Relaxed structures: Al4SeS3

In Al4SeS3, one Se atom in 4 was replaced by P, Cl or As. All runs used one cell of 32 atoms, in which the atoms and the lattice relaxed.

P substituting for Se in Al4SeS3 (P3m1), 1 in 4, spin-polarized, relaxed in PBE+D3(BJ) (VASP):
{"group": "P3m1", "cell": {"a": 7.205, "c": 15.707}, "sites": [["Al", "1a", 0, 0, 0.6709], ["Al", "1a", 0, 0, 0.8349], ["Al", "1c", "2/3", "1/3", 0.1665], ["Al", "1c", "2/3", "1/3", 0.3301], ["Al", "3d", 0.0061, 0.503, 0.8352], ["Al", "3d", 0.0071, 0.5035, 0.6709], ["Al", "3d", 0.1671, 0.3343, 0.1667], ["Al", "3d", 0.1672, 0.3345, 0.3305], ["P", "1c", "2/3", "1/3", 0.6171], ["S", "1a", 0, 0, 0.1011], ["S", "1a", 0, 0, 0.3955], ["S", "1c", "2/3", "1/3", 0.897], ["S", "3d", 0.1658, 0.3316, 0.903], ["S", "3d", 0.5001, 0.0001, 0.1001], ["S", "3d", 0.5005, 0.0011, 0.3969], ["Se", "3d", 0.1661, 0.3322, 0.5922]]}

Cl substituting for Se in Al4SeS3 (P3m1), 1 in 4, spin-polarized, relaxed in PBE+D3(BJ) (VASP):
{"group": "P3m1", "cell": {"a": 7.129, "c": 15.916}, "sites": [["Al", "1a", 0, 0, 0.6752], ["Al", "1a", 0, 0, 0.8359], ["Al", "1c", "2/3", "1/3", 0.1658], ["Al", "1c", "2/3", "1/3", 0.3273], ["Al", "3d", 0.0003, 0.5001, 0.8367], ["Al", "3d", 0.0296, 0.5148, 0.6779], ["Al", "3d", 0.1671, 0.3342, 0.1661], ["Al", "3d", 0.1672, 0.3343, 0.3276], ["Cl", "1c", "2/3", "1/3", 0.609], ["S", "1a", 0, 0, 0.1002], ["S", "1a", 0, 0, 0.3937], ["S", "1c", "2/3", "1/3", 0.9034], ["S", "3d", 0.0001, 0.5, 0.0992], ["S", "3d", 0.1662, 0.3324, 0.9024], ["S", "3d", 0.5003, 0.0007, 0.3949], ["Se", "3d", 0.1645, 0.329, 0.5917]]}

As substituting for Se in Al4SeS3 (P3m1), 1 in 4, relaxed in PBE+D3(BJ) (VASP):
{"group": "P3m1", "cell": {"a": 7.125, "c": 16.028}, "sites": [["Al", "1a", 0, 0, 0.6762], ["Al", "1a", 0, 0, 0.8368], ["Al", "1c", "2/3", "1/3", 0.1666], ["Al", "1c", "2/3", "1/3", 0.3272], ["Al", "3d", 0.1663, 0.3325, 0.1665], ["Al", "3d", 0.1663, 0.3325, 0.3271], ["Al", "3d", 0.5006, 0.0012, 0.8376], ["Al", "3d", 0.5069, 0.0138, 0.6774], ["As", "1c", "2/3", "1/3", 0.5832], ["S", "1a", 0, 0, 0.0997], ["S", "1a", 0, 0, 0.3941], ["S", "1c", "2/3", "1/3", 0.9049], ["S", "3d", 0.0001, 0.5001, 0.1005], ["S", "3d", 0.0006, 0.5003, 0.3932], ["S", "3d", 0.1664, 0.3329, 0.9033], ["Se", "3d", 0.1676, 0.3352, 0.598]]}
